Relaxed structures: LiMn2S4

In LiMn2S4, every Mn atom was replaced by Co or Ni. Each began in the structure of LiMn2S4, and the atoms and the lattice relaxed within its symmetry.

LiMn2S4 (Fd-3m), spin-polarized, relaxed in PBE (GPAW):
{"group": "Fd-3m", "origin": 2, "cell": {"a": 9.871}, "sites": [["Li", "8a", 0.125, 0.125, 0.125], ["Mn", "16d", 0, 0, 0.5], ["S", "32e", 0.0124, 0.0124, 0.7376]]}

LiCo2S4 (Fd-3m), relaxed in PBE (GPAW):
{"group": "Fd-3m", "origin": 2, "cell": {"a": 9.642}, "sites": [["Co", "16d", 0, 0, 0.5], ["Li", "8a", 0.125, 0.125, 0.125], ["S", "32e", 0.0161, 0.0161, 0.7339]]}

LiNi2S4 (Fd-3m), relaxed in PBE (GPAW):
{"group": "Fd-3m", "origin": 2, "cell": {"a": 9.723}, "sites": [["Li", "8a", 0.125, 0.125, 0.125], ["Ni", "16d", 0, 0, 0.5], ["S", "32e", 0.0152, 0.0152, 0.7348]]}
